Relaxed structures: Nb3Ga

The amount of Cd in Nb3Ga was varied, by putting it in place of one Ga atom in cells of 32 and 16 atoms. In each cell the atoms and the lattice relaxed.

Cd substituting for Ga in Nb3Ga (Pm-3n), 12.5% Cd, relaxed in PBEsol (VASP):
{"group": "Im-3", "cell": {"a": 10.266}, "sites": [["Cd", "2a", 0, 0, 0], ["Ga", "6b", 0, 0, 0.5], ["Ga", "8c", 0.25, 0.25, 0.25], ["Nb", "24g", 0, 0.2483, 0.3742], ["Nb", "24g", 0, 0.2571, 0.1251]]}

Cd substituting for Ga in Nb3Ga (Pm-3n), 25% Cd, relaxed in PBEsol (VASP):
{"group": "Fm-3", "cell": {"a": 10.299}, "sites": [["Cd", "4a", 0, 0, 0], ["Ga", "4b", 0, 0, 0.5], ["Ga", "8c", 0.25, 0.25, 0.25], ["Nb", "48h", 0, 0.1258, 0.257]]}
